Orthorhombic Mo2NiRh from first principles

This crystal was built from Mo2IrRh (Pmm2) by replacing Ir by Ni.

Method
Our DFT code relaxed the cell in PBEsol, with our DFT code's soft PAW datasets, plane waves to 420 eV, Gaussian smearing of 0.1 eV. A copy was also relaxed with the machine-learned potential PET-OMat-S.

Computing times, on virtual CPUs of a shared AMD EPYC server
Method | k-points | One run
PBEsol (our DFT code) | 14×9×8 | 46 s on 1 CPU
r2SCAN (our DFT code) | 14×9×8 | 87 s on 1 CPU
mBEEF (VASP) | 14×9×8 | not given
HSE06 (our DFT code) | 11×7×7 | 68 s on 4 CPUs
RPA@r2SCAN (VASP) | n/a | not given
PET-OMat-S | n/a | under 1 s on 1 CPU
One run is the wall time to compute the 4-atom cell from scratch, at fixed geometry with those k-points, plus any analysis of its bands, orbitals and charges, which differs between methods. The RPA's time for a cell covers about twenty starts of its program, on the primitive cell and several k-meshes, which count as one run.

The properties listed below are for a state with no moment on Ni. The plasma energy is the unscreened one, from the bands' slopes on the Fermi surface, which was sampled on a fine grid of its own, and not on the k-mesh. It is not the plasmon's energy, which is shifted by transitions between bands. Among metals that have been measured, Drude fits to optical data mostly come within 10% of such values for simple and noble metals. They are up to about 40% lower for transition metals and their compounds, and lower still for strongly correlated ones. The mean over directions is a root mean square. The resistivity is only the part that phonons cause in a perfect, ordered crystal, by the Boltzmann equation with harmonic phonons and no thermal expansion. In tests, half of 74 compounds measured 1.1 to 2 times r2SCAN's value, or 1.2 to 2.1 times PBEsol's, in part from their defects. A quarter measured more, carbides often several times as much, and a few about a third less than was computed. The mean over directions is the inverse of the mean conductivity, and is near a polycrystal's value.

Structure
The crystal is orthorhombic (Pmm2). Its primitive cell in extended XYZ format, in Å:
4
Lattice="2.6765 0 0 0 4.2953 0 0 0 4.7151" pbc="T T T"
Mo 0 0 4.685
Mo 0 2.148 1.586
Rh 1.338 0 2.406
Ni 1.338 2.148 3.966

Stability
At 0 K, PBEsol finds no imaginary vibration in a supercell of 180 atoms. The RPA's numerical error is about 5 meV per atom in a crystal with a clear gap and 15 in one without, or at times three times that, so it doesn't resolve smaller differences. Its formation energies count from magnetic elements whose own energies can be 0.1 to 0.2 eV per atom off. In RPA@r2SCAN (VASP), at the PBEsol geometry and so with some strain energy, this crystal's formation energy from the elements is −0.084 eV/atom.

Properties
Property | PBEsol | PET-OMat-S
Formation energy (eV/atom) | −0.117 | −0.100
Volume per atom (Å³) | 13.55 | 13.97
Resistivity from phonons at 300 K (mean over directions), in μΩ cm | 14.5 | n/a
Drude plasma energy (mean over directions), in eV | 5.56 | n/a

It has no band gap in PBEsol, and the states at the Fermi level are mainly Mo d and Ni d. It has none in HSE06 either.